Relaxed structures: Ba2GeSe4

In Ba2GeSe4, one Ge atom in 4 was replaced by Fe, Sn or Pb. All runs used one cell of 28 atoms, in which the atoms and the lattice relaxed.

Fe substituting for Ge in Ba2GeSe4 (P21/m), 1 in 4, spin-polarized, relaxed in r2SCAN (VASP):
28
Lattice="4.1257 0 8.7728 -7.1382 6.9806 -0.0447 -7.1382 -6.9806 -0.0447" pbc="T T T"
Ba -5.727 -5.235 0.402
Se -11.811 -1.772 0.433
Ba -5.688 1.745 0.359
Se -4.673 -1.718 0.478
Fe -9.322 1.745 1.729
Ge -2.134 1.745 1.816
Se -7.911 -3.386 2.325
Se -7.87 0.048 2.323
Se -7.87 3.442 2.323
Se -0.773 -0.104 2.37
Se -4.067 -5.235 3.193
Se -4.052 1.745 3.176
Ba -3.297 -1.825 3.708
Ba -10.436 -1.665 3.663
Ba -6.814 1.745 5.041
Ba 0.302 1.745 5.019
Se -6.096 -1.749 5.508
Se -6.096 5.24 5.508
Se -9.381 0.077 6.332
Se -2.252 0.076 6.342
Se -2.252 3.415 6.342
Se -2.243 -3.567 6.377
Ge -8.034 -1.753 6.866
Ge -0.896 -1.738 6.911
Se -5.547 1.745 8.178
Ba -4.431 -1.683 8.298
Se 1.692 1.745 8.25
Ba -4.431 5.173 8.298

Fe substituting for Ge in Ba2GeSe4 (P21/m), 1 in 4, spin-polarized, relaxed in PBEsol (VASP):
28
Lattice="3.9591 0 8.6505 -6.9444 6.848 0.0003 -6.9444 -6.848 0.0003" pbc="T T T"
Ba -5.57 -5.136 0.43
Ba -5.572 1.712 0.371
Se -11.532 -1.748 0.518
Se -4.588 -1.676 0.518
Fe -9.036 1.712 1.793
Ge -2.064 1.712 1.832
Se -7.642 -3.281 2.387
Se -0.698 -0.143 2.386
Se -7.629 0.013 2.376
Se -7.629 3.411 2.376
Se -3.948 -5.136 3.2
Se -3.99 1.712 3.179
Ba -3.241 -1.792 3.657
Ba -10.186 -1.632 3.658
Ba -6.666 1.712 5.041
Ba 0.282 1.712 4.99
Se -5.944 -1.709 5.466
Se -5.944 5.133 5.466
Se -2.294 0.111 6.24
Se -2.294 3.313 6.24
Se -2.287 -3.539 6.294
Se -9.231 0.115 6.294
Ge -7.884 -1.721 6.817
Ge -0.94 -1.703 6.817
Se -5.411 1.712 8.137
Se 1.621 1.712 8.135
Ba -4.348 -1.65 8.25
Ba -4.348 5.074 8.25

Sn substituting for Ge in Ba2GeSe4 (P21/m), 1 in 4, relaxed in r2SCAN (VASP):
28
Lattice="4.1868 0 8.7266 -7.1968 7.176 -0.0665 -7.1968 -7.176 -0.0665" pbc="T T T"
Ba -5.812 -5.382 0.357
Se -11.846 -1.746 0.429
Ba -5.718 1.794 0.399
Se -4.649 -1.842 0.495
Sn -9.381 1.794 1.681
Ge -2.154 1.794 1.782
Se -8.009 -3.542 2.253
Se -7.886 -0.136 2.266
Se -0.812 -0.046 2.319
Se -7.886 3.724 2.266
Se -4.208 -5.382 3.237
Se -4.054 1.794 3.192
Ba -10.47 -1.813 3.638
Ba -3.273 -1.775 3.705
Ba -6.921 1.794 4.884
Ba 0.207 1.794 4.983
Se -6.139 -1.85 5.426
Se -6.139 5.438 5.426
Se -2.204 -3.631 6.318
Se -9.401 0.043 6.252
Se -2.227 0.036 6.39
Se -2.227 3.552 6.39
Ge -8.043 -1.788 6.824
Ge -0.846 -1.8 6.89
Se -5.595 1.794 7.927
Ba -4.439 -1.821 8.206
Se 1.677 1.794 8.173
Ba -4.439 5.409 8.206

Sn substituting for Ge in Ba2GeSe4 (P21/m), 1 in 4, relaxed in PBEsol (VASP):
28
Lattice="4.0842 0 8.5946 -7.0624 7.0399 -0.0453 -7.0624 -7.0399 -0.0453" pbc="T T T"
Ba -5.705 -5.28 0.375
Ba -5.607 1.76 0.418
Se -4.574 -1.81 0.532
Se -11.637 -1.71 0.487
Sn -9.193 1.76 1.694
Ge -2.104 1.76 1.772
Se -7.821 -3.437 2.261
Se -7.692 -0.169 2.275
Se -0.759 -0.083 2.306
Se -7.692 3.689 2.275
Se -4.144 -5.28 3.242
Se -3.991 1.76 3.201
Ba -10.283 -1.776 3.609
Ba -3.221 -1.744 3.654
Ba -6.811 1.76 4.836
Ba 0.179 1.76 4.919
Se -6.033 -1.813 5.33
Se -6.033 5.333 5.33
Se -2.229 -3.6 6.219
Se -9.291 0.08 6.174
Se -2.253 0.07 6.293
Se -2.253 3.45 6.293
Ge -7.928 -1.752 6.742
Ge -0.865 -1.768 6.787
Se -5.504 1.76 7.805
Se 1.638 1.76 8.023
Ba -4.381 -1.784 8.1
Ba -4.381 5.304 8.1

Pb substituting for Ge in Ba2GeSe4 (P21/m), 1 in 4, relaxed in r2SCAN (VASP):
28
Lattice="4.2287 0 8.7289 -7.2394 7.1851 -0.0805 -7.2394 -7.1851 -0.0805" pbc="T T T"
Ba -5.832 -5.389 0.349
Se -11.892 -1.712 0.413
Ba -5.737 1.796 0.408
Se -4.652 -1.881 0.493
Pb -9.443 1.796 1.647
Ge -2.173 1.796 1.766
Se -8.066 -3.551 2.221
Se -7.88 -0.186 2.252
Se -0.827 -0.041 2.302
Se -7.88 3.778 2.252
Se -4.061 1.796 3.197
Se -4.286 -5.389 3.281
Ba -10.516 -1.823 3.628
Ba -3.276 -1.77 3.709
Ba -6.967 1.796 4.843
Ba 0.175 1.796 4.978
Se -6.176 -1.87 5.402
Se -6.176 5.463 5.402
Se -9.437 0.042 6.231
Se -2.198 -3.635 6.312
Se -2.225 0.025 6.416
Se -2.225 3.568 6.416
Ge -8.07 -1.781 6.812
Ge -0.83 -1.812 6.893
Se -5.621 1.796 7.812
Ba -4.457 -1.835 8.177
Se 1.682 1.796 8.163
Ba -4.457 5.428 8.177

Pb substituting for Ge in Ba2GeSe4 (P21/m), 1 in 4, relaxed in PBEsol (VASP):
28
Lattice="4.1342 0 8.5897 -7.1107 7.0486 -0.0632 -7.1107 -7.0486 -0.0632" pbc="T T T"
Ba -5.727 -5.286 0.366
Ba -5.625 1.762 0.428
Se -4.577 -1.849 0.532
Se -11.688 -1.676 0.469
Pb -9.262 1.762 1.648
Ge -2.122 1.762 1.751
Se -7.883 -3.446 2.22
Se -7.694 -0.219 2.249
Se -7.694 3.744 2.249
Se -0.772 -0.078 2.283
Se -3.993 1.762 3.206
Se -4.218 -5.286 3.281
Ba -10.332 -1.786 3.592
Ba -3.221 -1.738 3.655
Ba -6.865 1.762 4.78
Ba 0.15 1.762 4.908
Se -6.075 -1.842 5.292
Se -6.075 5.366 5.292
Se -9.33 0.077 6.143
Se -2.219 -3.602 6.206
Se -2.249 0.061 6.317
Se -2.249 3.464 6.317
Ge -7.957 -1.747 6.723
Ge -0.846 -1.777 6.786
Se -5.541 1.762 7.675
Se 1.648 1.762 8.002
Ba -4.403 -1.799 8.058
Ba -4.403 5.323 8.058
